FePtNi2 (C2/m)

This crystal was built from CoPtNi2 (C2/m; itself made from Ni by substitution) by replacing Co by Fe.

Method
GPAW relaxed the cell in PBE, with GPAW's PBE PAW data sets, plane waves to 650 eV, Gaussian smearing of 0.1 eV. A copy was also relaxed with the machine-learned potential MACE-MPA-0 and LAK (VASP).

Computing times, on virtual CPUs of a shared server
Method | k-points | One run
PBE (GPAW) | 15×15×9 | 19 min on 8 CPUs
LAK (VASP) | 15×15×9 | not given
MACE-MPA-0 | n/a | under 1 s on 1 CPU
One run is the wall time to compute the 4-atom cell from scratch, at fixed geometry with those k-points, plus any analysis of its bands, orbitals and charges, which differs between methods.

The density of states is a broadened average over interpolated bands, and can be 20% or more from the value at the Fermi level itself. The Fermi velocity is from interpolated bands, which at times puts it 10 to 20% too low. The spins were started parallel, and another order may lie lower.

Properties
Property | Method and value
Formation energy (eV/atom) | PBE gives −0.079, MACE-MPA-0 gives −0.090
Spin moment per atom (μB) | PBE gives 1.12, LAK gives 1.30
Volume per atom (Å³) | PBE gives 12.57, MACE-MPA-0 gives 12.57, LAK gives 13.00
Bulk modulus (GPa) | MACE-MPA-0 gives 199
Density of states at E_F (states/eV per atom) | PBE gives 1.27, LAK gives 0.88
Mean Fermi velocity (10⁵ m/s) | PBE gives 2.4, LAK gives 2.8

It has no band gap in PBE, and the states at the Fermi level are mainly Ni d and Fe d. The force field EAM disagrees on the volume per atom, giving 11.61 Å³.

Stability
At 0 K, MACE-MPA-0 finds no imaginary vibration in a supercell of 32 atoms.

Structure
The crystal is monoclinic (C2/m). Its primitive cell in extended XYZ format, in Å:
4
Lattice="4.2779 -1.3263 -0.045 4.2779 1.3263 -0.045 -0.8241 0 4.4406" pbc="T T T"
Fe 4.278 0 -0.045
Ni 5.819 0 3.315
Ni 1.913 0 1.035
Pt -0.412 0 2.22